Relaxed structures: BaGa2Ge2

Films of BaGa2Ge2 with (100) faces were cut to different thicknesses. Each has the bulk's composition, and bare surfaces. Indices refer to the conventional cell of the ordered crystal (I4/mmm). The in-plane lattice was held at the bulk's, and all atoms relaxed.

BaGa2Ge2 (I4/mmm), relaxed in r2SCAN:
{"group": "I4/mmm", "cell": {"a": 4.46, "c": 11.858}, "sites": [["Ba", "2a", 0, 0, 0], ["Ga", "4d", 0, 0.5, 0.25], ["Ge", "4e", 0, 0, 0.368]]}

BaGa2Ge2 (I4/mmm), relaxed in r2SCAN+D3(BJ)-ATM:
{"group": "I4/mmm", "cell": {"a": 4.438, "c": 11.773}, "sites": [["Ba", "2a", 0, 0, 0], ["Ga", "4d", 0, 0.5, 0.25], ["Ge", "4e", 0, 0, 0.3689]]}

The (100) surface of BaGa2Ge2 (I4/mmm), 4.5 Å film, relaxed in r2SCAN:
10
Lattice="11.8555 0 0 0 4.4603 0 0 0 15.2276" pbc="T T F"
Ga 2.775 0 6.233
Ga 9.08 0 6.233
Ba 5.928 2.23 6.303
Ge 1.483 2.23 6.831
Ge 10.372 2.23 6.831
Ge 4.444 0 8.397
Ge 7.411 0 8.397
Ba 0 0 8.924
Ga 3.152 2.23 8.995
Ga 8.703 2.23 8.995

The (100) surface of BaGa2Ge2 (I4/mmm), 4.5 Å film, relaxed in PBEsol:
10
Lattice="11.4468 0 0 0 4.4543 0 0 0 15.2276" pbc="T T F"
Ga 2.714 0 6.262
Ga 8.733 0 6.262
Ba 5.723 2.227 6.269
Ge 1.382 2.227 6.815
Ge 10.065 2.227 6.815
Ge 4.342 0 8.413
Ge 7.105 0 8.413
Ba 0 0 8.959
Ga 3.009 2.227 8.966
Ga 8.437 2.227 8.966

The (100) surface of BaGa2Ge2 (I4/mmm), 4.5 Å film, relaxed in r2SCAN+D3(BJ)-ATM:
10
Lattice="11.7734 0 0 0 4.4384 0 0 0 15.2276" pbc="T T F"
Ga 2.759 0 6.24
Ga 9.015 0 6.24
Ba 5.887 2.219 6.272
Ge 1.451 2.219 6.83
Ge 10.322 2.219 6.83
Ge 4.435 0 8.398
Ge 7.338 0 8.398
Ba 0 0 8.956
Ga 3.128 2.219 8.987
Ga 8.646 2.219 8.987

The (100) surface of BaGa2Ge2 (I4/mmm), 8.9 Å film, relaxed in r2SCAN:
20
Lattice="11.8555 0 0 0 4.4603 0 0 0 19.6829" pbc="T T F"
Ga 3.422 0 6.425
Ga 8.433 0 6.425
Ge 2.144 2.23 6.546
Ge 9.711 2.23 6.546
Ba 5.928 2.23 6.685
Ba 0 0 8.107
Ga 3.173 2.23 8.815
Ga 8.683 2.23 8.815
Ge 4.628 0 9.003
Ge 7.227 0 9.003
Ge 1.3 2.23 10.68
Ge 10.556 2.23 10.68
Ga 2.755 0 10.868
Ga 9.101 0 10.868
Ba 5.928 2.23 11.576
Ba 0 0 12.998
Ge 3.783 0 13.136
Ge 8.072 0 13.136
Ga 2.506 2.23 13.258
Ga 9.35 2.23 13.258

The (100) surface of BaGa2Ge2 (I4/mmm), 8.9 Å film, relaxed in PBEsol:
20
Lattice="11.4468 0 0 0 4.4543 0 0 0 19.6829" pbc="T T F"
Ga 3.248 0 6.453
Ga 8.199 0 6.453
Ge 1.946 2.227 6.523
Ge 9.5 2.227 6.523
Ba 5.723 2.227 6.712
Ba 0 0 8.286
Ga 3.028 2.227 8.78
Ga 8.419 2.227 8.78
Ge 4.45 0 8.969
Ge 6.997 0 8.969
Ge 1.273 2.227 10.714
Ge 10.174 2.227 10.714
Ga 2.695 0 10.903
Ga 8.752 0 10.903
Ba 5.723 2.227 11.397
Ba 0 0 12.971
Ge 3.777 0 13.16
Ge 7.67 0 13.16
Ga 2.476 2.227 13.23
Ga 8.971 2.227 13.23

The (100) surface of BaGa2Ge2 (I4/mmm), 8.9 Å film, relaxed in r2SCAN+D3(BJ)-ATM:
20
Lattice="11.7734 0 0 0 4.4384 0 0 0 19.6829" pbc="T T F"
Ga 3.384 0 6.427
Ga 8.389 0 6.427
Ge 2.105 2.219 6.546
Ge 9.669 2.219 6.546
Ba 5.887 2.219 6.678
Ba 0 0 8.137
Ga 3.145 2.219 8.81
Ga 8.628 2.219 8.81
Ge 4.594 0 8.997
Ge 7.179 0 8.997
Ge 1.293 2.219 10.685
Ge 10.481 2.219 10.685
Ga 2.742 0 10.873
Ga 9.032 0 10.873
Ba 5.887 2.219 11.546
Ba 0 0 13.005
Ge 3.782 0 13.137
Ge 7.992 0 13.137
Ga 2.503 2.219 13.256
Ga 9.271 2.219 13.256

The (100) surface of BaGa2Ge2 (I4/mmm), 13.4 Å film, relaxed in r2SCAN:
30
Lattice="11.8555 0 0 0 4.4603 0 0 0 24.1381" pbc="T T F"
Ga 3.319 0 6.404
Ga 8.536 0 6.404
Ge 2.065 2.23 6.589
Ba 5.928 2.23 6.569
Ge 9.791 2.23 6.589
Ba 0 0 8.328
Ga 3.294 2.23 8.771
Ga 8.561 2.23 8.771
Ge 4.678 0 8.88
Ge 7.178 0 8.88
Ge 1.678 2.23 10.743
Ge 10.178 2.23 10.743
Ga 3.059 0 11
Ga 8.796 0 11
Ba 5.928 2.23 11.244
Ba 0 0 12.894
Ga 2.868 2.23 13.138
Ga 8.987 2.23 13.138
Ge 4.25 0 13.395
Ge 7.606 0 13.395
Ge 1.25 2.23 15.258
Ge 10.605 2.23 15.258
Ga 2.634 0 15.367
Ga 9.222 0 15.367
Ba 5.928 2.23 15.81
Ge 3.863 0 17.549
Ge 7.992 0 17.549
Ba 0 0 17.569
Ga 2.608 2.23 17.735
Ga 9.247 2.23 17.735

The (100) surface of BaGa2Ge2 (I4/mmm), 13.4 Å film, relaxed in PBEsol:
30
Lattice="11.4468 0 0 0 4.4543 0 0 0 24.1381" pbc="T T F"
Ga 3.136 0 6.387
Ga 8.31 0 6.387
Ge 1.822 2.227 6.538
Ge 9.625 2.227 6.538
Ba 5.723 2.227 6.573
Ba 0 0 8.481
Ga 3.058 2.227 8.729
Ga 8.389 2.227 8.729
Ge 4.461 0 8.832
Ge 6.986 0 8.832
Ge 1.514 2.227 10.801
Ge 9.933 2.227 10.801
Ga 2.92 0 10.994
Ga 8.527 0 10.994
Ba 5.723 2.227 11.121
Ba 0 0 13.017
Ga 2.803 2.227 13.144
Ga 8.644 2.227 13.144
Ge 4.209 0 13.337
Ge 7.238 0 13.337
Ge 1.262 2.227 15.306
Ge 10.185 2.227 15.306
Ga 2.666 0 15.409
Ga 8.781 0 15.409
Ba 5.723 2.227 15.657
Ba 0 0 17.566
Ge 3.902 0 17.6
Ge 7.545 0 17.6
Ga 2.587 2.227 17.751
Ga 8.86 2.227 17.751

The (100) surface of BaGa2Ge2 (I4/mmm), 13.4 Å film, relaxed in r2SCAN+D3(BJ)-ATM:
30
Lattice="11.7734 0 0 0 4.4384 0 0 0 24.1381" pbc="T T F"
Ga 3.281 0 6.4
Ga 8.492 0 6.4
Ge 2.019 2.219 6.587
Ba 5.887 2.219 6.566
Ge 9.754 2.219 6.587
Ba 0 0 8.368
Ga 3.25 2.219 8.766
Ga 8.523 2.219 8.766
Ge 4.639 0 8.88
Ge 7.135 0 8.88
Ge 1.654 2.219 10.752
Ge 10.12 2.219 10.752
Ga 3.039 0 11.001
Ga 8.735 0 11.001
Ba 5.887 2.219 11.234
Ba 0 0 12.904
Ga 2.848 2.219 13.137
Ga 8.926 2.219 13.137
Ge 4.233 0 13.386
Ge 7.54 0 13.386
Ge 1.248 2.219 15.258
Ge 10.525 2.219 15.258
Ga 2.636 0 15.372
Ga 9.137 0 15.372
Ba 5.887 2.219 15.77
Ba 0 0 17.572
Ge 3.867 0 17.551
Ge 7.906 0 17.551
Ga 2.606 2.219 17.738
Ga 9.168 2.219 17.738

The (100) surface of BaGa2Ge2 (I4/mmm), 17.8 Å film, relaxed in r2SCAN:
40
Lattice="11.8555 0 0 0 4.4603 0 0 0 28.5934" pbc="T T F"
Ga 3.28 0 6.403
Ga 8.576 0 6.403
Ba 5.928 2.23 6.545
Ge 1.991 2.23 6.581
Ge 9.864 2.23 6.581
Ba 0 0 8.394
Ga 3.249 2.23 8.745
Ga 8.607 2.23 8.745
Ge 4.668 0 8.833
Ge 7.188 0 8.833
Ge 1.82 2.23 10.873
Ge 10.036 2.23 10.873
Ga 3.201 0 11.044
Ga 8.654 0 11.044
Ba 5.928 2.23 11.124
Ba 0 0 12.902
Ga 3.096 2.23 13.185
Ga 8.759 2.23 13.185
Ge 4.498 0 13.408
Ge 7.358 0 13.408
Ge 1.43 2.23 15.185
Ge 10.426 2.23 15.185
Ga 2.831 0 15.408
Ga 9.024 0 15.408
Ba 5.928 2.23 15.691
Ba 0 0 17.47
Ga 2.727 2.23 17.55
Ga 9.129 2.23 17.55
Ge 4.108 0 17.72
Ge 7.748 0 17.72
Ga 2.679 0 19.849
Ga 9.176 0 19.849
Ge 1.26 2.23 19.76
Ge 10.595 2.23 19.76
Ba 5.928 2.23 20.199
Ba 0 0 22.049
Ge 3.937 0 22.013
Ge 7.919 0 22.013
Ga 2.648 2.23 22.19
Ga 9.207 2.23 22.19

The (100) surface of BaGa2Ge2 (I4/mmm), 17.8 Å film, relaxed in PBEsol:
40
Lattice="11.4468 0 0 0 4.4543 0 0 0 28.5934" pbc="T T F"
Ga 3.049 0 6.4
Ga 8.398 0 6.4
Ge 1.69 2.227 6.52
Ba 5.723 2.227 6.54
Ge 9.757 2.227 6.52
Ba 0 0 8.618
Ga 3.015 2.227 8.675
Ga 8.431 2.227 8.675
Ge 4.455 0 8.779
Ge 6.992 0 8.779
Ge 1.656 2.227 10.876
Ge 9.791 2.227 10.876
Ga 3.058 0 11.016
Ga 8.388 0 11.016
Ba 5.723 2.227 11.051
Ba 0 0 13.005
Ga 2.967 2.227 13.164
Ga 8.479 2.227 13.164
Ge 4.363 0 13.365
Ge 7.084 0 13.365
Ge 1.361 2.227 15.228
Ge 10.086 2.227 15.228
Ga 2.756 0 15.429
Ga 8.691 0 15.429
Ba 5.723 2.227 15.589
Ba 0 0 17.543
Ga 2.665 2.227 17.578
Ga 8.782 2.227 17.578
Ge 4.067 0 17.717
Ge 7.38 0 17.717
Ge 1.269 2.227 19.814
Ge 10.178 2.227 19.814
Ga 2.708 0 19.918
Ga 8.739 0 19.918
Ba 5.723 2.227 19.975
Ba 0 0 22.054
Ge 4.033 0 22.074
Ge 7.413 0 22.074
Ga 2.675 2.227 22.194
Ga 8.772 2.227 22.194

The (100) surface of BaGa2Ge2 (I4/mmm), 17.8 Å film, relaxed in r2SCAN+D3(BJ)-ATM:
40
Lattice="11.7734 0 0 0 4.4384 0 0 0 28.5934" pbc="T T F"
Ga 3.235 0 6.411
Ga 8.538 0 6.411
Ba 5.887 2.219 6.549
Ge 1.94 2.219 6.588
Ge 9.834 2.219 6.588
Ba 0 0 8.462
Ga 3.207 2.219 8.747
Ga 8.567 2.219 8.747
Ge 4.63 0 8.842
Ge 7.143 0 8.842
Ge 1.797 2.219 10.883
Ge 9.977 2.219 10.883
Ga 3.181 0 11.052
Ga 8.592 0 11.052
Ba 5.887 2.219 11.126
Ba 0 0 12.917
Ga 3.07 2.219 13.185
Ga 8.703 2.219 13.185
Ge 4.472 0 13.408
Ge 7.302 0 13.408
Ge 1.415 2.219 15.185
Ge 10.358 2.219 15.185
Ga 2.816 0 15.408
Ga 8.957 0 15.408
Ba 5.887 2.219 15.676
Ba 0 0 17.467
Ga 2.706 2.219 17.541
Ga 9.068 2.219 17.541
Ge 4.09 0 17.71
Ge 7.683 0 17.71
Ga 2.68 0 19.846
Ga 9.093 0 19.846
Ge 1.257 2.219 19.752
Ge 10.517 2.219 19.752
Ba 5.887 2.219 20.132
Ba 0 0 22.044
Ge 3.947 0 22.005
Ge 7.827 0 22.005
Ga 2.651 2.219 22.182
Ga 9.122 2.219 22.182
